Relaxed structures: MgPd2Ga

One point defect at a time was put into MgPd2Ga: Ga-on-Mg antisite; Mg-on-Pd antisite; Ga-on-Pd antisite. The perfect cell has 32 atoms. Its lattice was held, and the atoms relaxed.

MgPd2Ga (P4/mmm), relaxed in r2SCAN:
{"group": "P4/mmm", "cell": {"a": 4.207, "c": 3.372}, "sites": [["Ga", "1c", 0.5, 0.5, 0], ["Mg", "1a", 0, 0, 0], ["Pd", "2e", 0, 0.5, 0.5]]}

MgPd2Ga (P4/mmm), relaxed in PBEsol:
{"group": "P4/mmm", "cell": {"a": 4.184, "c": 3.364}, "sites": [["Ga", "1c", 0.5, 0.5, 0], ["Mg", "1a", 0, 0, 0], ["Pd", "2e", 0, 0.5, 0.5]]}

MgPd2Ga (P4/mmm), relaxed in r2SCAN+rVV10:
{"group": "P4/mmm", "cell": {"a": 4.184, "c": 3.37}, "sites": [["Ga", "1c", 0.5, 0.5, 0], ["Mg", "1a", 0, 0, 0], ["Pd", "2e", 0, 0.5, 0.5]]}

A neutral Ga-on-Mg antisite in MgPd2Ga (P4/mmm), 32-atom cell, relaxed in r2SCAN:
{"group": "I4/mmm", "cell": {"a": 8.414, "c": 13.49}, "sites": [["Ga", "2a", 0, 0, 0], ["Ga", "8f", 0.25, 0.25, 0.25], ["Ga", "8h", 0.2464, 0.2464, 0.5], ["Mg", "2b", 0, 0, 0.5], ["Mg", "4c", 0, 0.5, 0], ["Mg", "4d", 0, 0.5, 0.25], ["Mg", "4e", 0, 0, 0.2495], ["Pd", "16n", 0, 0.2461, 0.1203], ["Pd", "16n", 0, 0.2503, 0.374]]}

A neutral Ga-on-Mg antisite in MgPd2Ga (P4/mmm), 32-atom cell, relaxed in PBEsol:
{"group": "I4/mmm", "cell": {"a": 8.368, "c": 13.456}, "sites": [["Ga", "2a", 0, 0, 0], ["Ga", "8f", 0.25, 0.25, 0.25], ["Ga", "8h", 0.2463, 0.2463, 0.5], ["Mg", "2b", 0, 0, 0.5], ["Mg", "4c", 0, 0.5, 0], ["Mg", "4d", 0, 0.5, 0.25], ["Mg", "4e", 0, 0, 0.2496], ["Pd", "16n", 0, 0.246, 0.1203], ["Pd", "16n", 0, 0.2503, 0.374]]}

A neutral Ga-on-Mg antisite in MgPd2Ga (P4/mmm), 32-atom cell, relaxed in r2SCAN+rVV10:
{"group": "I4/mmm", "cell": {"a": 8.367, "c": 13.481}, "sites": [["Ga", "2a", 0, 0, 0], ["Ga", "8f", 0.25, 0.25, 0.25], ["Ga", "8h", 0.2466, 0.2466, 0.5], ["Mg", "2b", 0, 0, 0.5], ["Mg", "4c", 0, 0.5, 0], ["Mg", "4d", 0, 0.5, 0.25], ["Mg", "4e", 0, 0, 0.2496], ["Pd", "16n", 0, 0.2462, 0.1205], ["Pd", "16n", 0, 0.2503, 0.374]]}

A neutral Mg-on-Pd antisite in MgPd2Ga (P4/mmm), 32-atom cell, relaxed in r2SCAN:
{"group": "Immm", "cell": {"a": 8.414, "b": 8.414, "c": 13.49}, "sites": [["Ga", "8l", 0, 0.247, 0.3774], ["Ga", "8l", 0, 0.2567, 0.1307], ["Mg", "2a", 0, 0, 0], ["Mg", "8m", 0.2404, 0.5, 0.3699], ["Mg", "8m", 0.2478, 0, 0.3764], ["Pd", "2b", 0, 0.5, 0.5], ["Pd", "2c", 0, 0, 0.5], ["Pd", "2d", 0, 0.5, 0], ["Pd", "4i", 0, 0, 0.2468], ["Pd", "4j", 0, 0.5, 0.2477], ["Pd", "8k", 0.25, 0.25, 0.25], ["Pd", "8n", 0.2425, 0.2434, 0]]}

A neutral Mg-on-Pd antisite in MgPd2Ga (P4/mmm), 32-atom cell, relaxed in PBEsol:
{"group": "Immm", "cell": {"a": 8.368, "b": 8.368, "c": 13.456}, "sites": [["Ga", "8l", 0, 0.243, 0.3695], ["Ga", "8l", 0, 0.2529, 0.1228], ["Mg", "2b", 0, 0.5, 0.5], ["Mg", "8m", 0.2411, 0, 0.1297], ["Mg", "8m", 0.2479, 0.5, 0.1238], ["Pd", "2a", 0, 0, 0], ["Pd", "2c", 0, 0, 0.5], ["Pd", "2d", 0, 0.5, 0], ["Pd", "4i", 0, 0, 0.2517], ["Pd", "4j", 0, 0.5, 0.253], ["Pd", "8k", 0.25, 0.25, 0.25], ["Pd", "8n", 0.2433, 0.2558, 0.5]]}

A neutral Mg-on-Pd antisite in MgPd2Ga (P4/mmm), 32-atom cell, relaxed in r2SCAN+rVV10:
{"group": "Immm", "cell": {"a": 8.367, "b": 8.367, "c": 13.481}, "sites": [["Ga", "8l", 0, 0.2471, 0.3773], ["Ga", "8l", 0, 0.2566, 0.1305], ["Mg", "2a", 0, 0, 0], ["Mg", "8m", 0.2409, 0.5, 0.3701], ["Mg", "8m", 0.248, 0, 0.3763], ["Pd", "2b", 0, 0.5, 0.5], ["Pd", "2c", 0, 0, 0.5], ["Pd", "2d", 0, 0.5, 0], ["Pd", "4i", 0, 0, 0.2472], ["Pd", "4j", 0, 0.5, 0.2479], ["Pd", "8k", 0.25, 0.25, 0.25], ["Pd", "8n", 0.2431, 0.2437, 0]]}

A neutral Ga-on-Pd antisite in MgPd2Ga (P4/mmm), 32-atom cell, relaxed in r2SCAN:
{"group": "Immm", "cell": {"a": 8.414, "b": 8.414, "c": 13.49}, "sites": [["Ga", "2a", 0, 0, 0], ["Ga", "8l", 0, 0.249, 0.3778], ["Ga", "8l", 0, 0.2548, 0.1305], ["Mg", "8m", 0.2487, 0.5, 0.3718], ["Mg", "8m", 0.2493, 0.5, 0.1238], ["Pd", "2b", 0, 0.5, 0.5], ["Pd", "2c", 0, 0, 0.5], ["Pd", "2d", 0, 0.5, 0], ["Pd", "4i", 0, 0, 0.2548], ["Pd", "4j", 0, 0.5, 0.2526], ["Pd", "8k", 0.25, 0.25, 0.25], ["Pd", "8n", 0.2434, 0.2455, 0]]}

A neutral Ga-on-Pd antisite in MgPd2Ga (P4/mmm), 32-atom cell, relaxed in PBEsol:
{"group": "Immm", "cell": {"a": 8.368, "b": 8.368, "c": 13.456}, "sites": [["Ga", "2b", 0, 0.5, 0.5], ["Ga", "8l", 0, 0.2448, 0.3697], ["Ga", "8l", 0, 0.2511, 0.1223], ["Mg", "8m", 0.2486, 0, 0.1279], ["Mg", "8m", 0.2495, 0, 0.376], ["Pd", "2a", 0, 0, 0], ["Pd", "2c", 0, 0, 0.5], ["Pd", "2d", 0, 0.5, 0], ["Pd", "4i", 0, 0, 0.2473], ["Pd", "4j", 0, 0.5, 0.246], ["Pd", "8k", 0.25, 0.25, 0.25], ["Pd", "8n", 0.2441, 0.2537, 0.5]]}

A neutral Ga-on-Pd antisite in MgPd2Ga (P4/mmm), 32-atom cell, relaxed in r2SCAN+rVV10:
{"group": "Immm", "cell": {"a": 8.367, "b": 8.367, "c": 13.481}, "sites": [["Ga", "2b", 0, 0.5, 0.5], ["Ga", "8l", 0, 0.2455, 0.3697], ["Ga", "8l", 0, 0.251, 0.1222], ["Mg", "8m", 0.2489, 0, 0.1281], ["Mg", "8m", 0.2493, 0, 0.3762], ["Pd", "2a", 0, 0, 0], ["Pd", "2c", 0, 0, 0.5], ["Pd", "2d", 0, 0.5, 0], ["Pd", "4i", 0, 0, 0.2474], ["Pd", "4j", 0, 0.5, 0.2452], ["Pd", "8k", 0.25, 0.25, 0.25], ["Pd", "8n", 0.2436, 0.2545, 0.5]]}
